Relaxed structures: CsLuS2

In CsLuS2, every Cs atom was replaced by K or Rb. Each began in the structure of CsLuS2, and the atoms and the lattice relaxed within its symmetry.

CsLuS2 (R-3m), relaxed in revPBE+D3(BJ) (GPAW):
{"group": "R-3m", "cell": {"a": 3.963, "c": 23.967}, "sites": [["Cs", "3a", 0, 0, 0], ["Lu", "3b", 0, 0, 0.5], ["S", "6c", 0, 0, 0.2269]]}

KLuS2 (R-3m), relaxed in revPBE+D3(BJ) (GPAW):
{"group": "R-3m", "cell": {"a": 3.904, "c": 21.781}, "sites": [["K", "3a", 0, 0, 0], ["Lu", "3b", 0, 0, 0.5], ["S", "6c", 0, 0, 0.234]]}

RbLuS2 (R-3m), relaxed in PBE (VASP):
{"group": "R-3m", "cell": {"a": 4.004, "c": 23.002}, "sites": [["Lu", "3b", 0, 0, 0.5], ["Rb", "3a", 0, 0, 0], ["S", "6c", 0, 0, 0.2297]]}

RbLuS2 (R-3m), relaxed in revPBE+D3(BJ) (GPAW):
{"group": "R-3m", "cell": {"a": 3.932, "c": 22.827}, "sites": [["Lu", "3b", 0, 0, 0.5], ["Rb", "3a", 0, 0, 0], ["S", "6c", 0, 0, 0.2305]]}

RbLuS2 (R-3m), held on the lattice of CsLuS2, relaxed in PBE (VASP):
{"group": "R-3m", "cell": {"a": 4.033, "c": 24.111}, "sites": [["Lu", "3b", 0, 0, 0.5], ["Rb", "3a", 0, 0, 0], ["S", "6c", 0, 0, 0.2279]]}

RbLuS2 (R-3m), held on the lattice of CsLuS2, relaxed in revPBE+D3(BJ) (GPAW):
{"group": "R-3m", "cell": {"a": 3.963, "c": 23.968}, "sites": [["Lu", "3b", 0, 0, 0.5], ["Rb", "3a", 0, 0, 0], ["S", "6c", 0, 0, 0.2286]]}
